Crystal record: NaTl2InBr4 (P2/m)

NaTl2InBr4 was built from RbTl2InBr4 (P2/m) by replacing Rb by Na.

Method
r2SCAN: meta-GGA DFT (our DFT code), gave the structure
HSE06: hybrid DFT (our DFT code), at the r2SCAN geometry
PBEsol: plane-wave DFT (our DFT code), relaxed for itself

Computing times, on virtual CPUs of a shared Intel Xeon server
Method | k-points | One run
r2SCAN (our DFT code) | 4×6×4 | 3.3 min on 1 CPU
PBEsol (our DFT code) | 4×6×4 | 1.8 min on 1 CPU
r2SCAN+SOC (our DFT code) | 4×6×4 | 2.7 min on 2 CPUs
TASK (VASP) | 4×6×4 | not given
HSE06 (our DFT code) | 2×3×2 | 2 min on 1 CPU
DD-r2SCANH (VASP) | 2×3×2 | not given
One run is the wall time to compute the 8-atom cell from scratch, at fixed geometry with those k-points, plus any analysis of its bands, orbitals and charges, which differs between methods. One run of DD-r2SCANH (VASP) leaves out the run for its permittivity.

Spin-orbit coupling is left out of the properties listed below, though the crystal holds Tl. The formation energy's elemental references include the Br2 molecule.

Structure
The crystal is monoclinic (P2/m). Its primitive cell in fractional coordinates:
a, b, c = 8.013, 4.56, 7.978 Å; α, β, γ = 90°, 108.91°, 90°
Br 0.2385 0 0.7653
Br 0.7615 0 0.2347
Br 0.2292 0.5 0.2274
Br 0.7708 0.5 0.7726
Na 0 0 0
In 0.5 0.5 0
Tl 0 0.5 0.5
Tl 0.5 0 0.5

Stability
At 0 K, r2SCAN finds a vibration that is very soft or unstable.

Properties
Band gap (eV): r2SCAN gives 1.79, HSE06 gives 2.12, PBEsol gives 1.22
Formation energy (eV/atom): r2SCAN gives −1.187, PBEsol gives −1.020
Volume per atom (Å³): r2SCAN gives 34.47, PBEsol gives 32.90
Bulk modulus (GPa): PBEsol gives 21
Mean electronic permittivity: r2SCAN gives 4.48
Shear modulus (GPa): PBEsol gives 8

In r2SCAN the gap is nearly direct; the valence edge is mainly Br p and In s; the conduction edge is mainly Tl p and In p. TASK in the program VASP disagrees on the band gap, giving 3.14 eV. The hybrid DD-r2SCANH in the program VASP disagrees on the band gap, giving 2.83 eV.